Computed properties of CuZn2Al (Pmm2)

The starting structure is a calculated one from the Alexandria database (agm003168712).

We optimised the atoms and lattice with plane-wave r2SCAN in our DFT code, keeping the symmetry. For comparison we relaxed it with the hybrid HSE06 (our DFT code).

Computing times, on virtual CPUs of a shared AMD EPYC server
Method | k-points | One run
r2SCAN (our DFT code) | 15×10×9 | 61 s on 1 CPU
OFR2 (VASP) | 15×10×9 | not given
r2SCAN+SOC (our DFT code) | 15×10×9 | 2.6 min on 1 CPU
HSE12s (our DFT code) | 12×8×7 | 49 s on 4 CPUs
HSE06 (our DFT code) | 12×8×7 | 47 s on 4 CPUs
One run is the wall time to compute the 4-atom cell from scratch, at fixed geometry with those k-points, plus any analysis of its bands, orbitals and charges, which differs between methods.

The plasma energy is the unscreened one, from the bands' slopes on the Fermi surface, which was sampled on a fine grid of its own, and not on the k-mesh. It is not the plasmon's energy, which is shifted by transitions between bands. Among metals that have been measured, Drude fits to optical data mostly come within 10% of such values for simple and noble metals. They are up to about 40% lower for transition metals and their compounds, and lower still for strongly correlated ones. The mean over directions is a root mean square. The resistivity is only the part that phonons cause in a perfect, ordered crystal, by the Boltzmann equation with harmonic phonons and no thermal expansion. In tests, half of 74 compounds measured 1.1 to 2 times r2SCAN's value, or 1.2 to 2.1 times PBEsol's, in part from their defects. A quarter measured more, carbides often several times as much, and a few about a third less than was computed. The mean over directions is the inverse of the mean conductivity, and is near a polycrystal's value. HSE06 tends to make a metal's bands too wide and its moments too large, so a GGA is often nearer to measurement.

Formation energy (eV/atom): r2SCAN gives −0.051, HSE06 gives −0.053
Volume per atom (Å³): r2SCAN gives 13.57, HSE06 gives 14.17
Resistivity from phonons at 300 K (mean over directions), in μΩ cm: r2SCAN gives 7.45
Drude plasma energy (mean over directions), in eV: r2SCAN gives 6.62

It has no band gap in r2SCAN. It has none in HSE12s or HSE06 either.

At 0 K, r2SCAN finds no imaginary vibration in a supercell of 180 atoms.

data_CuZn2Al
_symmetry_space_group_name_H-M 'Pmm2'
_symmetry_Int_Tables_number 25
_cell_length_a 2.732
_cell_length_b 4.246
_cell_length_c 4.682
_cell_angle_alpha 90
_cell_angle_beta 90
_cell_angle_gamma 90
loop_
_atom_site_label
_atom_site_fract_x
_atom_site_fract_y
_atom_site_fract_z
Al1 0.5 0.5 0.8501
Cu1 0 0 0.0013
Zn1 0 0.5 0.3406
Zn2 0.5 0 0.4998